Relaxed structures: KCaBr3

In KCaBr3, a fraction x of the Br atoms was replaced by I. Every composition used one cell of 10 atoms with 6 of these sites, and the atoms and the lattice relaxed.

KCaBr3 (Cmcm), relaxed in mBEEF (VASP):
{"group": "Cmcm", "cell": {"a": 4.315, "b": 14.34, "c": 10.818}, "sites": [["Br", "4c", 0, 0.0741, 0.25], ["Br", "8f", 0, 0.3669, 0.0579], ["Ca", "4a", 0, 0, 0], ["K", "4c", 0, 0.253, 0.75]]}

KCaBr3 (Cmcm), relaxed in vdW-DF-C09 (SIESTA):
{"group": "Cmcm", "cell": {"a": 4.203, "b": 13.715, "c": 10.695}, "sites": [["Br", "4c", 0, 0.0693, 0.25], ["Br", "8f", 0, 0.3609, 0.0536], ["Ca", "4a", 0, 0, 0], ["K", "4c", 0, 0.2524, 0.75]]}

K2Ca2IBr5 (Amm2), relaxed in PBEsol (our DFT code):
{"group": "Amm2", "cell": {"a": 11.116, "b": 4.223, "c": 13.911}, "sites": [["Br", "2a", 0, 0, 0.0754], ["Br", "4c", 0.1861, 0, 0.3673], ["Br", "4c", 0.2964, 0, 0.6365], ["Ca", "4c", 0.2383, 0, 0.0016], ["I", "2b", 0.5, 0, 0.9298], ["K", "2a", 0, 0, 0.751], ["K", "2b", 0.5, 0, 0.2329]]}

K2Ca2IBr5 (Amm2), relaxed in r2SCAN (our DFT code):
{"group": "Amm2", "cell": {"a": 11.224, "b": 4.277, "c": 14.086}, "sites": [["Br", "2b", 0.5, 0, 0.0759], ["Br", "4c", 0.2031, 0, 0.6359], ["Br", "4c", 0.3156, 0, 0.3683], ["Ca", "4c", 0.2619, 0, 0.0017], ["I", "2a", 0, 0, 0.9288], ["K", "2a", 0, 0, 0.2323], ["K", "2b", 0.5, 0, 0.7511]]}

K2Ca2IBr5 (Amm2), relaxed in mBEEF (VASP):
{"group": "Amm2", "cell": {"a": 11.291, "b": 4.322, "c": 14.404}, "sites": [["Br", "2b", 0.5, 0, 0.0779], ["Br", "4c", 0.1997, 0, 0.634], ["Br", "4c", 0.3169, 0, 0.3708], ["Ca", "4c", 0.26, 0, 0.0019], ["I", "2a", 0, 0, 0.9247], ["K", "2a", 0, 0, 0.2331], ["K", "2b", 0.5, 0, 0.7509]]}

KCaI2Br (Cmcm), relaxed in PBEsol (our DFT code):
{"group": "Cmcm", "cell": {"a": 4.5, "b": 14.924, "c": 10.794}, "sites": [["Br", "4c", 0, 0.0669, 0.75], ["Ca", "4a", 0, 0, 0], ["I", "8f", 0, 0.3623, 0.5577], ["K", "4c", 0, 0.2719, 0.25]]}

KCaI2Br (Cmcm), relaxed in r2SCAN (our DFT code):
{"group": "Cmcm", "cell": {"a": 4.563, "b": 15.168, "c": 10.932}, "sites": [["Br", "4c", 0, 0.0671, 0.25], ["Ca", "4a", 0, 0, 0], ["I", "8f", 0, 0.3632, 0.0577], ["K", "4c", 0, 0.272, 0.75]]}

KCaI2Br (Cmcm), relaxed in mBEEF (VASP):
{"group": "Cmcm", "cell": {"a": 4.625, "b": 15.362, "c": 11.074}, "sites": [["Br", "4c", 0, 0.0677, 0.25], ["Ca", "4a", 0, 0, 0], ["I", "8f", 0, 0.3642, 0.0574], ["K", "4c", 0, 0.2724, 0.75]]}

KCaI2Br (Cmcm), relaxed in vdW-DF-C09 (SIESTA):
{"group": "Cmcm", "cell": {"a": 4.481, "b": 14.744, "c": 10.799}, "sites": [["Br", "4c", 0, 0.068, 0.75], ["Ca", "4a", 0, 0, 0], ["I", "8f", 0, 0.3598, 0.5585], ["K", "4c", 0, 0.2708, 0.25]]}

K2Ca2I5Br (Amm2), relaxed in PBEsol (our DFT code):
{"group": "Amm2", "cell": {"a": 11.149, "b": 4.505, "c": 14.943}, "sites": [["Br", "2b", 0.5, 0, 0.0719], ["Ca", "4c", 0.2614, 0, 0.0014], ["I", "2a", 0, 0, 0.9333], ["I", "4c", 0.1989, 0, 0.6381], ["I", "4c", 0.3112, 0, 0.3629], ["K", "2a", 0, 0, 0.2571], ["K", "2b", 0.5, 0, 0.7328]]}

K2Ca2I5Br (Amm2), relaxed in r2SCAN (our DFT code):
{"group": "Amm2", "cell": {"a": 11.294, "b": 4.574, "c": 15.194}, "sites": [["Br", "2a", 0, 0, 0.0719], ["Ca", "4c", 0.2386, 0, 0.0015], ["I", "2b", 0.5, 0, 0.9324], ["I", "4c", 0.1875, 0, 0.3643], ["I", "4c", 0.3013, 0, 0.6373], ["K", "2a", 0, 0, 0.7325], ["K", "2b", 0.5, 0, 0.257]]}

K2Ca2I5Br (Amm2), relaxed in mBEEF (VASP):
{"group": "Amm2", "cell": {"a": 11.397, "b": 4.636, "c": 15.455}, "sites": [["Br", "2b", 0.5, 0, 0.0724], ["Ca", "4c", 0.2596, 0, 0.0023], ["I", "2a", 0, 0, 0.9294], ["I", "4c", 0.1977, 0, 0.6363], ["I", "4c", 0.3126, 0, 0.3663], ["K", "2a", 0, 0, 0.2569], ["K", "2b", 0.5, 0, 0.7316]]}

KCaI3 (Cmcm), relaxed in HSE06 (our DFT code):
{"group": "Cmcm", "cell": {"a": 4.598, "b": 15.4, "c": 11.699}, "sites": [["Ca", "4a", 0, 0, 0], ["I", "4c", 0, 0.073, 0.75], ["I", "8f", 0, 0.3658, 0.5568], ["K", "4c", 0, 0.2533, 0.25]]}

KCaI3 (Cmcm), relaxed in PBEsol (our DFT code):
{"group": "Cmcm", "cell": {"a": 4.507, "b": 14.959, "c": 11.529}, "sites": [["Ca", "4a", 0, 0, 0], ["I", "4c", 0, 0.0717, 0.25], ["I", "8f", 0, 0.3626, 0.0557], ["K", "4c", 0, 0.2519, 0.75]]}

KCaI3 (Cmcm), relaxed in r2SCAN (our DFT code):
{"group": "Cmcm", "cell": {"a": 4.58, "b": 15.235, "c": 11.673}, "sites": [["Ca", "4a", 0, 0, 0], ["I", "4c", 0, 0.0728, 0.75], ["I", "8f", 0, 0.3641, 0.5572], ["K", "4c", 0, 0.2521, 0.25]]}

KCaI3 (Cmcm), relaxed in mBEEF (VASP):
{"group": "Cmcm", "cell": {"a": 4.639, "b": 15.502, "c": 11.805}, "sites": [["Ca", "4a", 0, 0, 0], ["I", "4c", 0, 0.0747, 0.25], ["I", "8f", 0, 0.3659, 0.0584], ["K", "4c", 0, 0.2524, 0.75]]}

KCaI3 (Cmcm), relaxed in vdW-DF-C09 (SIESTA):
{"group": "Cmcm", "cell": {"a": 4.495, "b": 14.736, "c": 11.535}, "sites": [["Ca", "4a", 0, 0, 0], ["I", "4c", 0, 0.0714, 0.25], ["I", "8f", 0, 0.3593, 0.0547], ["K", "4c", 0, 0.2508, 0.75]]}
